Relaxed structures: Hf3NbV8

One point defect at a time was put into Hf3NbV8: V vacancy (site 2 of 4); Hf vacancy (next to 3 Hf, 1 Nb and 12 V); H interstitial. The perfect cell has 36 atoms. Its lattice was held, and the atoms relaxed.

Hf3NbV8 (Cm), relaxed in r2SCAN:
{"group": "Cm", "cell": {"a": 8.738, "b": 5.045, "c": 9.115, "beta": 108.64}, "sites": [["Hf", "2a", 0.0002, 0, 0.0006], ["Hf", "2a", 0.0021, 0.5, 0.5064], ["Hf", "2a", 0.1259, 0, 0.3776], ["Nb", "2a", 0.1255, 0.5, 0.8764], ["V", "2a", 0.0633, 0.5, 0.186], ["V", "2a", 0.0636, 0, 0.6958], ["V", "2a", 0.3132, 0, 0.9399], ["V", "2a", 0.3139, 0.5, 0.4419], ["V", "4b", 0.3114, 0.2518, 0.186], ["V", "4b", 0.316, 0.2522, 0.6958]]}

Hf3NbV8 (started in Cm), relaxed in PBEsol (doubtful: it relaxed to a cell whose proportions differ from the given one's by over 8%):
{"group": "R3m", "cell": {"a": 5.064, "c": 24.984}, "sites": [["Hf", "3a", 0, 0, 0], ["Hf", "3a", 0, 0, 0.126], ["Hf", "3a", 0, 0, 0.5023], ["Nb", "3a", 0, 0, 0.6262], ["V", "3a", 0, 0, 0.3133], ["V", "3a", 0, 0, 0.814], ["V", "9b", 0.0018, 0.5009, 0.5648], ["V", "9b", 0.1675, 0.3349, 0.3954]]}

A neutral V vacancy (site 2 of 4) in Hf3NbV8 (Cm), 36-atom cell, relaxed in r2SCAN:
35
Lattice="0 8.7383 0 7.5676 4.3692 0 -2.5225 -1.4564 -8.6369" pbc="T T T"
Hf -2.512 -1.426 -8.607
Hf 0.032 2.907 -8.607
Hf 2.575 7.312 -8.592
V -0.039 0.013 -8.083
V 2.514 4.329 -8.083
V 5.182 8.817 -8.074
Nb 0.046 5.852 -7.483
Nb 5.009 5.858 -7.512
Nb 2.532 10.148 -7.512
V -1.305 -0.734 -5.981
V -0.033 1.441 -5.981
V -1.336 3.571 -5.983
V 1.234 3.607 -5.981
V 3.755 3.62 -5.981
V 4.947 10.165 -5.983
V 2.477 5.822 -5.882
V 1.235 7.972 -5.882
V 3.686 7.953 -5.893
Hf -0.068 5.786 -4.41
Hf 4.96 5.777 -4.269
Hf 2.438 10.145 -4.269
V -0.128 2.926 -3.792
V 4.993 11.534 -3.792
Hf -0.079 0.03 -3.248
Hf 2.508 4.286 -3.248
Hf 4.996 8.71 -3.191
V 2.041 7.004 -3.023
V 0.053 4.574 -1.69
V 6.51 10.866 -1.69
V 6.231 6.52 -1.615
V 3.717 10.875 -1.615
V 1.086 2.324 -1.53
V 5.078 4.147 -1.53
V 3.849 6.533 -1.529
V 2.537 8.805 -1.529

A neutral V vacancy (site 2 of 4) in Hf3NbV8 (Cm), 36-atom cell, relaxed in PBEsol (doubtful: it relaxed to a cell whose proportions differ from the given one's by over 8%):
35
Lattice="0 8.7709 0 7.5958 4.3855 0 -2.5319 -1.4618 -8.3281" pbc="T T T"
Hf -2.522 -1.43 -8.315
Hf 0.033 2.916 -8.315
Hf 2.589 7.342 -8.257
V -0.009 0.018 -7.799
V 2.543 4.369 -7.799
V 5.187 8.842 -7.849
Nb 0.041 5.871 -7.252
Nb 5.037 5.884 -7.267
Nb 2.55 10.191 -7.267
V -1.313 -0.747 -5.768
V -0.032 1.437 -5.773
V -1.356 3.585 -5.786
V 1.229 3.622 -5.768
V 3.76 3.639 -5.773
V 4.959 10.19 -5.786
V 2.479 5.858 -5.65
V 1.249 7.989 -5.65
V 3.694 7.98 -5.626
Hf -0.085 5.798 -4.249
Hf 4.983 5.804 -4.126
Hf 2.454 10.185 -4.126
V -0.101 2.931 -3.66
V 5.02 11.603 -3.66
Hf -0.077 0.025 -3.138
Hf 2.515 4.307 -3.138
Hf 5.018 8.744 -3.063
V 2.005 7.005 -2.876
V 0.053 4.517 -1.588
V 6.47 10.944 -1.588
V 1.15 2.275 -1.508
V 5.077 4.244 -1.508
V 3.83 6.572 -1.461
V 6.283 6.569 -1.532
V 2.542 8.802 -1.461
V 3.767 10.928 -1.532

A neutral Hf vacancy (next to 3 Hf, 1 Nb and 12 V) in Hf3NbV8 (Cm), 36-atom cell, relaxed in r2SCAN:
35
Lattice="0 8.7383 0 7.5676 4.3692 0 -2.5225 -1.4564 -8.6369" pbc="T T T"
V 0.05 0.029 -8.121
V 2.524 4.301 -8.129
V 4.986 8.774 -8.129
Nb 2.521 1.456 -7.633
Nb -0.001 5.825 -7.556
Nb 5.044 5.825 -7.556
V -0.094 1.484 -6.076
V 1.178 3.718 -6.088
V 3.853 3.692 -6.081
V 1.239 7.915 -6.076
V 3.809 7.899 -6.088
V 5.124 10.23 -6.081
V -1.229 -0.709 -5.922
V -1.287 3.665 -5.917
V 2.531 5.791 -5.917
Hf 0 5.83 -4.355
Hf 5.049 5.824 -4.355
V -0.112 2.977 -3.785
V 5.156 2.977 -3.79
V 2.522 7.153 -3.785
Hf 0.035 0.02 -3.275
Hf 2.518 4.337 -3.271
Hf 5.015 8.75 -3.271
V 0.07 4.367 -1.658
V 4.988 4.388 -1.666
V 6.313 6.486 -1.667
V 1.206 6.593 -1.667
V 3.817 6.615 -1.658
V 6.294 10.864 -1.666
V 3.877 2.238 -1.456
V 1.199 2.227 -1.433
V 2.528 8.664 -1.433
Hf 2.502 4.416 -0.009
Hf 7.555 4.362 -0.019
Hf 5.075 8.697 -0.009

A neutral Hf vacancy (next to 3 Hf, 1 Nb and 12 V) in Hf3NbV8 (Cm), 36-atom cell, relaxed in PBEsol (doubtful: it relaxed to a cell whose proportions differ from the given one's by over 8%):
35
Lattice="0 8.7709 0 7.5958 4.3855 0 -2.5319 -1.4618 -8.3281" pbc="T T T"
V 2.535 4.329 -7.863
V 5.016 8.802 -7.863
V 0.041 0.024 -7.789
Nb 2.542 1.468 -7.338
Nb -0.002 5.846 -7.309
Nb 5.062 5.846 -7.309
V -1.185 -0.684 -5.754
V 0.005 1.542 -5.781
V 3.86 3.626 -5.814
V -1.349 3.711 -5.753
V 1.174 3.685 -5.83
V 2.539 5.747 -5.753
V 3.779 7.945 -5.83
V 1.338 8.004 -5.781
V 5.07 10.301 -5.814
Hf 5.068 5.835 -4.232
Hf -0.008 5.857 -4.232
V -0.188 3.029 -3.637
V 5.245 3.028 -3.641
V 2.529 7.093 -3.637
Hf 0.104 0.06 -3.164
Hf 2.523 4.252 -3.18
Hf 4.944 8.83 -3.18
V 0.054 4.385 -1.62
V 5.006 4.404 -1.616
V 6.337 6.524 -1.617
V 1.223 6.611 -1.617
V 3.825 6.625 -1.62
V 6.317 10.904 -1.616
V 1.214 2.229 -1.396
V 3.878 2.239 -1.377
V 2.537 8.707 -1.396
Hf -0.002 -0.001 -0.014
Hf 2.504 4.422 -0.008
Hf 5.082 8.729 -0.008

A neutral H interstitial in Hf3NbV8 (Cm), 36-atom cell, relaxed in r2SCAN:
37
Lattice="0 8.7383 0 7.5676 4.3692 0 -2.5225 -1.4564 -8.6369" pbc="T T T"
Hf 5.044 2.92 -8.612
V 2.543 4.355 -8.1
V -0.012 8.724 -8.109
V 5.044 8.771 -8.141
Nb 2.475 1.431 -7.576
Nb 0.038 5.823 -7.58
Nb 5.06 5.847 -7.567
V -1.252 -0.707 -6.014
V -0.009 1.483 -6.01
V 1.216 3.632 -5.999
V 3.765 3.631 -6.007
V -1.263 3.669 -6.012
V 2.53 5.825 -5.998
V 1.302 7.999 -6.013
V 3.79 8.004 -6.013
V 5.044 10.214 -6.018
Hf 5.074 5.809 -4.387
Hf 0 5.858 -4.424
Hf 2.488 10.168 -4.392
V 4.917 2.89 -3.879
V 2.658 7.241 -3.867
V -0.012 3.044 -3.821
Hf 2.508 4.371 -3.264
Hf 5.054 8.752 -3.267
Hf -0.003 0.05 -3.249
H -0.001 6.859 -2.682
V 3.56 2.056 -1.693
V 4.01 6.425 -1.693
V 1.154 2.227 -1.568
V 5.043 4.222 -1.581
V 0.003 4.528 -1.629
V 6.432 6.603 -1.559
V 1.395 6.66 -1.578
V 2.52 8.591 -1.589
V 6.169 11.024 -1.581
Hf 2.521 4.376 -0.017
Hf 5.052 8.734 -0.017

A neutral H interstitial in Hf3NbV8 (Cm), 36-atom cell, relaxed in PBEsol (doubtful: it relaxed to a cell whose proportions differ from the given one's by over 8%):
37
Lattice="0 8.7709 0 7.5958 4.3855 0 -2.5319 -1.4618 -8.3281" pbc="T T T"
Hf -2.53 7.308 -8.322
Hf 2.527 7.29 -8.327
V 5.064 8.767 -7.853
V 2.534 4.367 -7.833
V -0.001 8.75 -7.824
Nb 0.009 5.838 -7.327
Nb 5.067 5.832 -7.317
Nb 2.523 10.217 -7.317
V -1.276 -0.729 -5.773
V -0.003 1.471 -5.796
V 1.25 3.646 -5.801
V -1.272 3.651 -5.808
V 3.802 3.654 -5.781
V 2.534 5.853 -5.787
V 1.289 8.036 -5.775
V 3.803 8.038 -5.791
V 5.066 10.245 -5.799
Hf -0.004 5.839 -4.259
Hf 2.532 1.472 -4.236
Hf 5.066 5.861 -4.23
V 5.012 2.947 -3.691
V -0.003 2.98 -3.701
V 2.581 7.329 -3.689
Hf 0.002 0.065 -3.155
Hf 2.524 4.402 -3.148
Hf 5.068 8.79 -3.148
H -0.003 6.933 -2.618
V 1.252 2.198 -1.555
V -0.003 4.361 -1.553
V 5.067 4.378 -1.573
V 3.827 6.558 -1.576
V 6.353 6.59 -1.554
V 2.534 8.762 -1.575
V 3.769 10.942 -1.576
V 1.329 6.582 -1.493
V 6.26 10.973 -1.49
Hf 2.538 4.364 -0.009
